Relaxed structures: BeMg3O4

In BeMg3O4, every Mg atom was replaced by Co, Cu or Cd. Each began in the structure of BeMg3O4, and the atoms and the lattice relaxed within its symmetry.

BeCo3O4 (P3m1), held on the lattice of BeMg3O4, spin-polarized, relaxed in PBEsol (VASP):
{"group": "P3m1", "cell": {"a": 3.161, "c": 9.891}, "sites": [["Be", "1b", "1/3", "2/3", 0.505], ["Co", "1b", "1/3", "2/3", 0.9993], ["Co", "1c", "2/3", "1/3", 0.2593], ["Co", "1c", "2/3", "1/3", 0.7386], ["O", "1b", "1/3", "2/3", 0.1963], ["O", "1b", "1/3", "2/3", 0.6678], ["O", "1c", "2/3", "1/3", 0.4608], ["O", "1c", "2/3", "1/3", 0.9336]]}
